Relaxed structures: HfSSe

In a sheet of HfSSe, one Se atom in 12 was replaced by Sb or I. All runs used one cell of 36 atoms, in which the atoms and the in-plane lattice relaxed.

Sb substituting for Se in a sheet of HfSSe, 1 in 12, relaxed in PBEsol (GPAW):
36
Lattice="10.9223 -6.306 0 0 12.612 0 0 0 16.1054" pbc="T T F"
Sb 1.82 1.051 6.199
Se 9.133 -5.251 6.533
Se 3.622 -2.077 6.533
Se 7.278 -2.1 6.52
Se 5.43 1.055 6.533
Se 9.102 1.051 6.51
Se 0.012 4.175 6.533
Se 3.629 4.175 6.533
Se 7.285 4.206 6.52
Se 1.82 7.353 6.52
Se 5.461 7.357 6.51
Se 0.019 10.535 6.533
Hf 7.273 0.008 8.149
Hf 10.92 -0.011 8.149
Hf 9.113 3.157 8.149
Hf 3.643 6.295 8.149
Hf 7.29 6.314 8.149
Hf 5.45 9.463 8.149
Hf 9.092 -3.147 8.158
Hf 0.001 0 8.233
Hf 3.64 0 8.233
Hf 1.82 3.152 8.233
Hf 5.471 3.159 8.158
Hf 1.82 9.448 8.158
S 10.901 -4.192 9.595
S 5.475 -1.059 9.568
S 9.096 -1.044 9.552
S 3.662 2.114 9.595
S 7.29 2.103 9.552
S 10.919 2.094 9.552
S 9.088 5.247 9.568
S 1.82 5.271 9.568
S 5.467 5.262 9.552
S 3.644 8.4 9.552
S 7.273 8.409 9.552
S 1.82 11.536 9.595

I substituting for Se in a sheet of HfSSe, 1 in 12, relaxed in PBEsol (GPAW):
36
Lattice="10.9624 -6.3291 0 0 12.6583 0 0 0 16.1054" pbc="T T F"
I 1.827 1.055 6.219
Se 3.681 -2.126 6.536
Se 7.322 -2.117 6.537
Se 5.509 1.04 6.536
Se 9.135 1.055 6.522
Se 7.295 4.212 6.537
Se 10.936 4.203 6.536
Se -0.001 4.251 6.536
Se 3.655 4.251 6.536
Se 1.827 7.399 6.537
Se 5.481 7.384 6.522
Se 9.108 7.369 6.536
Hf 9.142 -3.169 8.158
Hf 3.769 -0.066 8.187
Hf 7.345 -0.011 8.167
Hf 10.954 0.037 8.167
Hf 9.108 3.139 8.167
Hf 5.474 3.161 8.158
Hf 1.827 3.297 8.187
Hf 7.272 6.318 8.167
Hf 10.847 6.263 8.187
Hf 3.663 6.366 8.167
Hf 1.827 9.502 8.158
Hf 5.509 9.468 8.167
S 1.827 -1.005 9.498
S 0.043 2.085 9.498
S 3.611 2.085 9.498
S 7.322 -4.226 9.572
S 5.508 -1.07 9.598
S 9.148 -1.063 9.572
S 7.295 2.103 9.572
S 1.827 5.305 9.598
S 5.469 5.266 9.572
S 9.108 5.259 9.598
S 0.001 8.454 9.572
S 3.653 8.454 9.572
